Relaxed structures: AuAg4In

The outermost plane of Ag on both faces of a (100) film of AuAg4In was replaced by Ni, Cu or Pd. The film has 18 atoms in its cell. They relaxed, at the in-plane lattice that an earlier step gave it.

A (100) film of AuAg4In, about 13 Å thick (on the ordered crystal's own axes), relaxed in PBEsol:
18
Lattice="4.1852 0 0 0 5.7511 0 0 0 24.5765" pbc="T T F"
Ag 0 2.923 6.626
Ag 0 5.748 6.631
In 2.093 1.457 7.786
Au 2.093 4.334 7.91
Ag 0 2.895 9.438
Ag 0 5.736 9.447
Ag 2.093 1.449 10.772
Ag 2.093 4.296 10.85
Au 0 2.863 12.288
In 0 5.739 12.288
Ag 2.093 1.43 13.726
Ag 2.093 4.277 13.804
Ag 0 2.831 15.138
Ag 0 5.741 15.129
Au 2.093 1.392 16.667
In 2.093 4.269 16.79
Ag 0 5.729 17.945
Ag 0 2.803 17.95

A (100) film of AuAg4In, about 13 Å thick (on the ordered crystal's own axes), relaxed in r2SCAN:
18
Lattice="4.1852 0 0 0 5.7511 0 0 0 24.5765" pbc="T T F"
Ag 0 2.909 6.482
Ag 0 5.745 6.489
In 2.093 1.449 7.686
Au 2.093 4.325 7.798
Ag 0 2.892 9.367
Ag 0 5.736 9.375
Ag 2.093 1.445 10.735
Ag 2.093 4.298 10.812
Au 0 2.863 12.288
In 0 5.739 12.288
Ag 2.093 1.428 13.765
Ag 2.093 4.281 13.841
Ag 0 2.834 15.209
Ag 0 5.741 15.202
Au 2.093 1.401 16.778
In 2.093 4.277 16.89
Ag 0 2.817 18.094
Ag 0 5.733 18.087

A (100) film of AuAg4In, about 13 Å thick (on the ordered crystal's own axes), with Ni for the outermost Ag, relaxed in PBEsol:
18
Lattice="4.1852 0 0 0 5.7511 0 0 0 24.3253" pbc="T T F"
In 2.093 2.863 7.077
Ni 0 1.381 7.196
Ni 0 4.346 7.197
Au 2.093 5.739 7.502
Ag 0 2.862 9.342
Ag 0 5.739 9.402
Ag 2.093 1.444 10.684
Ag 2.093 4.281 10.682
Au 0 2.863 12.163
In 0 5.739 12.163
Ag 2.093 1.445 13.643
Ag 2.093 4.282 13.641
Ag 0 5.738 14.923
Ag 0 2.864 14.984
Au 2.093 5.738 16.823
Ni 0 1.381 17.128
Ni 0 4.345 17.129
In 2.093 2.863 17.248

A (100) film of AuAg4In, about 13 Å thick (on the ordered crystal's own axes), with Ni for the outermost Ag, relaxed in r2SCAN:
18
Lattice="4.1852 0 0 0 5.7511 0 0 0 24.3253" pbc="T T F"
In 2.093 2.861 6.888
Ni 0 1.401 7.096
Ni 0 4.32 7.098
Au 2.093 5.736 7.359
Ag 0 2.861 9.275
Ag 0 5.737 9.319
Ag 2.093 1.441 10.66
Ag 2.093 4.283 10.659
Au 0 2.863 12.163
In 0 5.739 12.163
Ag 2.093 1.443 13.667
Ag 2.093 4.285 13.665
Ag 0 5.74 15.006
Ag 0 2.865 15.051
Au 2.093 5.741 16.966
Ni 0 1.406 17.227
Ni 0 4.325 17.229
In 2.093 2.865 17.437

A (100) film of AuAg4In, about 13 Å thick (on the ordered crystal's own axes), with Cu for the outermost Ag, relaxed in PBEsol:
18
Lattice="4.1852 0 0 0 5.7511 0 0 0 24.3253" pbc="T T F"
Cu 0 1.363 7.105
Cu 0 4.363 7.105
In 2.093 2.863 7.168
Au 2.093 5.739 7.494
Ag 0 2.863 9.334
Ag 0 5.739 9.395
Ag 2.093 1.446 10.669
Ag 2.093 4.281 10.669
Au 0 2.863 12.163
In 0 5.739 12.163
Ag 2.093 1.445 13.656
Ag 2.093 4.281 13.656
Ag 0 5.738 14.93
Ag 0 2.863 14.991
Au 2.093 5.738 16.831
Cu 0 1.363 17.22
In 2.093 2.863 17.157
Cu 0 4.363 17.22

A (100) film of AuAg4In, about 13 Å thick (on the ordered crystal's own axes), with Cu for the outermost Ag, relaxed in r2SCAN:
18
Lattice="4.1852 0 0 0 5.7511 0 0 0 24.3253" pbc="T T F"
In 2.093 2.876 6.926
Cu 0 1.393 7.007
Cu 0 4.356 7.009
Au 2.093 0 7.328
Ag 0 2.872 9.268
Ag 0 5.748 9.311
Ag 2.093 1.448 10.641
Ag 2.093 4.291 10.641
Au 0 2.863 12.163
In 0 5.739 12.163
Ag 2.093 1.435 13.684
Ag 2.093 4.278 13.684
Ag 0 5.729 15.014
Ag 0 2.854 15.057
Au 2.093 5.726 16.998
Cu 0 1.37 17.316
Cu 0 4.333 17.319
In 2.093 2.85 17.399

A (100) film of AuAg4In, about 13 Å thick (on the ordered crystal's own axes), with Pd for the outermost Ag, relaxed in PBEsol:
18
Lattice="4.1852 0 0 0 5.7511 0 0 0 24.3253" pbc="T T F"
Pd 0 2.944 6.68
Pd 0 5.712 6.662
In 2.093 1.447 7.326
Au 2.093 4.331 7.854
Ag 0 0.008 9.333
Ag 0 2.877 9.343
Ag 2.093 1.449 10.657
Ag 2.093 4.3 10.72
Au 0 2.863 12.163
In 0 5.739 12.163
Ag 2.093 1.426 13.605
Ag 2.093 4.277 13.669
Ag 0 2.849 14.982
Ag 0 5.718 14.992
Au 2.093 1.395 16.472
In 2.093 4.279 17
Pd 0 2.782 17.645
Pd 0 0.015 17.663
